Relaxed structures: Ag5In3Sb4

Shear strain was applied to Ag5In3Sb4 between [001] and [010]. The strain is the decrease of the right angle between them, in hundredths of a radian. Indices refer to the conventional cell of the ordered crystal (Pmm2). Only the atoms relaxed in the strained cells.

Ag5In3Sb4 (Pmm2), +1.8% shear strain between [001] and [010], relaxed in PBEsol (VASP):
{"group": "Pm", "cell": {"a": 4.139, "b": 4.117, "c": 16.007, "beta": 91.03}, "sites": [["Ag", "1a", 0.4925, 0, 0.8569], ["Ag", "1b", 0.0022, 0.5, 0.1202], ["Ag", "1b", 0.0101, 0.5, 0.4964], ["Ag", "1b", 0.4987, 0.5, 0.9914], ["Ag", "1b", 0.995, 0.5, 0.8593], ["In", "1a", 0.005, 0, 0.2841], ["In", "1a", 0.9927, 0, 0.6649], ["In", "1a", 0.9978, 0, 0.9848], ["Sb", "1a", 0.501, 0, 0.1382], ["Sb", "1a", 0.5078, 0, 0.5088], ["Sb", "1b", 0.4917, 0.5, 0.7299], ["Sb", "1b", 0.5055, 0.5, 0.3649]]}

Ag5In3Sb4 (Pmm2), +3.6% shear strain between [001] and [010], relaxed in PBEsol (VASP):
{"group": "Pm", "cell": {"a": 4.139, "b": 4.117, "c": 16.009, "beta": 92.06}, "sites": [["Ag", "1a", 0.4825, 0, 0.8569], ["Ag", "1b", 0.0028, 0.5, 0.1205], ["Ag", "1b", 0.0257, 0.5, 0.4972], ["Ag", "1b", 0.495, 0.5, 0.9915], ["Ag", "1b", 0.9863, 0.5, 0.8593], ["In", "1a", 0.0152, 0, 0.2842], ["In", "1a", 0.9792, 0, 0.6661], ["In", "1a", 0.9936, 0, 0.9849], ["Sb", "1a", 0.5015, 0, 0.1383], ["Sb", "1a", 0.5202, 0, 0.5077], ["Sb", "1b", 0.4772, 0.5, 0.7295], ["Sb", "1b", 0.5209, 0.5, 0.3641]]}

Ag5In3Sb4 (Pmm2), +5.4% shear strain between [001] and [010], relaxed in PBEsol (VASP):
{"group": "Pm", "cell": {"a": 4.14, "b": 4.117, "c": 16.012, "beta": 93.09}, "sites": [["Ag", "1a", 0.4674, 0, 0.8571], ["Ag", "1b", 0.0038, 0.5, 0.1204], ["Ag", "1b", 0.049, 0.5, 0.4997], ["Ag", "1b", 0.4889, 0.5, 0.9914], ["Ag", "1b", 0.9716, 0.5, 0.859], ["In", "1a", 0.0341, 0, 0.284], ["In", "1a", 0.9526, 0, 0.669], ["In", "1a", 0.9876, 0, 0.9847], ["Sb", "1a", 0.5036, 0, 0.1387], ["Sb", "1a", 0.5387, 0, 0.505], ["Sb", "1b", 0.4518, 0.5, 0.7284], ["Sb", "1b", 0.5508, 0.5, 0.3626]]}
